Relaxed structures: MnNiO2

Hydrostatic pressure was applied to MnNiO2. The atoms and the lattice relaxed at each pressure.

MnNiO2 (Cmmm), at 4 GPa, spin-polarized, relaxed in PBEsol (doubtful):
{"group": "Cmmm", "cell": {"a": 5.952, "b": 8.288, "c": 2.977}, "sites": [["Mn", "4e", 0.25, 0.25, 0], ["Ni", "2c", 0, 0.5, 0.5], ["Ni", "2d", 0, 0, 0.5], ["O", "4g", 0.2461, 0.5, 0], ["O", "4j", 0, 0.249, 0.5]]}

MnNiO2 (Cmmm), at 4 GPa, spin-polarized, relaxed in r2SCAN (doubtful):
{"group": "Cmmm", "cell": {"a": 6.06, "b": 8.485, "c": 3.031}, "sites": [["Mn", "4e", 0.25, 0.25, 0], ["Ni", "2c", 0, 0.5, 0.5], ["Ni", "2d", 0, 0, 0.5], ["O", "4g", 0.2493, 0.5, 0], ["O", "4j", 0, 0.2504, 0.5]]}

MnNiO2 (Cmmm), at 4 GPa, spin-polarized, relaxed in HSE06 (doubtful):
{"group": "Cmmm", "cell": {"a": 6.068, "b": 8.564, "c": 3.036}, "sites": [["Mn", "4e", 0.25, 0.25, 0], ["Ni", "2c", 0, 0.5, 0.5], ["Ni", "2d", 0, 0, 0.5], ["O", "4g", 0.2498, 0.5, 0], ["O", "4j", 0, 0.2503, 0.5]]}

MnNiO2 (Cmmm), at 8 GPa, spin-polarized, relaxed in PBEsol (doubtful):
{"group": "Cmmm", "cell": {"a": 5.908, "b": 8.242, "c": 2.957}, "sites": [["Mn", "4e", 0.25, 0.25, 0], ["Ni", "2c", 0, 0.5, 0.5], ["Ni", "2d", 0, 0, 0.5], ["O", "4g", 0.2464, 0.5, 0], ["O", "4j", 0, 0.2493, 0.5]]}

MnNiO2 (Cmmm), at 8 GPa, spin-polarized, relaxed in r2SCAN (doubtful):
{"group": "Cmmm", "cell": {"a": 6.022, "b": 8.428, "c": 3.012}, "sites": [["Mn", "4e", 0.25, 0.25, 0], ["Ni", "2c", 0, 0.5, 0.5], ["Ni", "2d", 0, 0, 0.5], ["O", "4g", 0.2493, 0.5, 0], ["O", "4j", 0, 0.2504, 0.5]]}

MnNiO2 (Cmmm), at 8 GPa, spin-polarized, relaxed in HSE06 (doubtful):
{"group": "Cmmm", "cell": {"a": 6.029, "b": 8.51, "c": 3.017}, "sites": [["Mn", "4e", 0.25, 0.25, 0], ["Ni", "2c", 0, 0.5, 0.5], ["Ni", "2d", 0, 0, 0.5], ["O", "4g", 0.2498, 0.5, 0], ["O", "4j", 0, 0.2503, 0.5]]}

MnNiO2 (Cmmm), at 12 GPa, spin-polarized, relaxed in PBEsol:
{"group": "Cmmm", "cell": {"a": 5.878, "b": 8.202, "c": 2.936}, "sites": [["Mn", "4e", 0.25, 0.25, 0], ["Ni", "2c", 0, 0.5, 0.5], ["Ni", "2d", 0, 0, 0.5], ["O", "4g", 0.2406, 0.5, 0], ["O", "4j", 0, 0.2447, 0.5]]}
